La3Cu4Al2In2 (Fmm2)

La3Cu4Al2In2 was built from La3Cu4Ga4 (I-43m) by replacing Ga by Sn, then replacing Sn by Al, then replacing 50% of the Al by In in an ordered pattern.

How was it computed?
We optimised the atoms and lattice with plane-wave PBEsol in VASP, keeping the symmetry. We then ran r2SCAN (VASP) on the result. For comparison we relaxed it with the machine-learned potential PET-OMat-S.

Computing times, on virtual CPUs of a shared Intel Xeon server
Method | k-points | One run
PBEsol (VASP) | 6×6×6 | 5.3 min on 8 CPUs
r2SCAN (VASP) | 6×6×6 | 48 min on 8 CPUs
TM (VASP) | 6×6×6 | 21 min on 8 CPUs
PET-OMat-S | n/a | under 1 s on 1 CPU
One run is the wall time to compute the 11-atom cell from scratch, at fixed geometry with those k-points, plus any analysis of its bands, orbitals and charges, which differs between methods.

The density of states is a broadened average over interpolated bands, and can be 20% or more from the value at the Fermi level itself.

Where are the atoms?
Orthorhombic, Fmm2 (No. 42), with a = 10.709 Å, b = 11.125 Å, c = 7.797 Å
Cu 8d (0.1281, 0, 0.109), 8c (0, 0.3885, 0.377)
Al 8d (0.2966, 0, 0.304)
In 8c (0, 0.1966, 0.208)
La 8b (1/4, 1/4, 0.496), 4a (0, 0, 0.510)

What is known of its stability?
At 0 K, PET-OMat-S finds no imaginary vibration at the zone centre. Its PBEsol energy of mixing from La3Cu4Al4 and La3Cu4In4 in the I-43m structure is +3 meV/atom.

What does the calculation predict?
Formation energy (eV/atom): PBEsol gives −0.308, PET-OMat-S gives −0.300
Volume per atom (Å³): PBEsol gives 21.11, PET-OMat-S gives 22.04
Bulk modulus (GPa): PET-OMat-S gives 68
Density of states within 0.4 eV of E_F (states/eV per atom): PBEsol gives 0.50, r2SCAN gives 0.42

It has no band gap in PBEsol. PBEsol in the program GPAW has no result, as it didn't converge within the allowed steps.